Relaxed structures: WMoN2

One point defect at a time was put into WMoN2: W vacancy (site 1 of 2); C interstitial. The perfect cell has 32 atoms. Its lattice was held, and the atoms relaxed.

A neutral W vacancy (site 1 of 2) in WMoN2 (P3m1), 32-atom cell, relaxed in PBEsol:
31
Lattice="5.6772 0 0 -2.8386 4.9166 0 0 0 11.3498" pbc="T T T"
Mo 1.367 2.488 0.098
N -0.004 1.633 1.398
N 2.837 1.64 1.36
N 1.422 4.103 1.398
N -1.42 4.098 1.484
W 2.906 0.069 2.783
W 5.587 0.052 2.781
W 4.232 2.365 2.783
N -0.033 3.297 4.113
N 1.421 0.786 4.156
N 2.869 3.293 4.156
N 4.258 0.82 4.279
Mo 1.366 2.489 5.512
Mo -1.391 2.556 5.592
Mo -0.07 4.843 5.592
Mo -2.754 4.868 5.589
N 0.01 1.644 7.024
N 2.826 1.646 6.983
N 1.42 4.086 7.024
N -1.415 4.095 7.141
W 5.61 0.039 8.442
W 2.902 0.055 8.449
W 4.242 2.376 8.449
W 1.444 2.444 8.48
N -0.006 3.281 9.824
N 1.421 0.818 9.858
N 2.84 3.277 9.858
N 4.263 0.817 9.967
Mo -1.401 2.523 11.31
Mo -2.779 4.882 11.306
Mo -0.046 4.868 11.31

A neutral C interstitial in WMoN2 (P3m1), 32-atom cell, relaxed in PBEsol:
{"group": "P3m1", "cell": {"a": 5.677, "c": 11.35}, "sites": [["C", "1a", 0, 0, 0.8738], ["Mo", "1b", "1/3", "2/3", 0.0045], ["Mo", "1b", "1/3", "2/3", 0.4964], ["Mo", "3d", 0.3483, 0.1741, 0.9976], ["Mo", "3d", 0.3505, 0.1752, 0.4971], ["N", "1a", 0, 0, 0.1176], ["N", "1a", 0, 0, 0.6151], ["N", "1c", "2/3", "1/3", 0.3627], ["N", "1c", "2/3", "1/3", 0.8663], ["N", "3d", 0.1675, 0.335, 0.3749], ["N", "3d", 0.1932, 0.3864, 0.8734], ["N", "3d", 0.5023, 0.0047, 0.6247], ["N", "3d", 0.5029, 0.0058, 0.1272], ["W", "1b", "1/3", "2/3", 0.2467], ["W", "1b", "1/3", "2/3", 0.7394], ["W", "3d", 0.316, 0.158, 0.2487], ["W", "3d", 0.333, 0.1665, 0.7484]]}
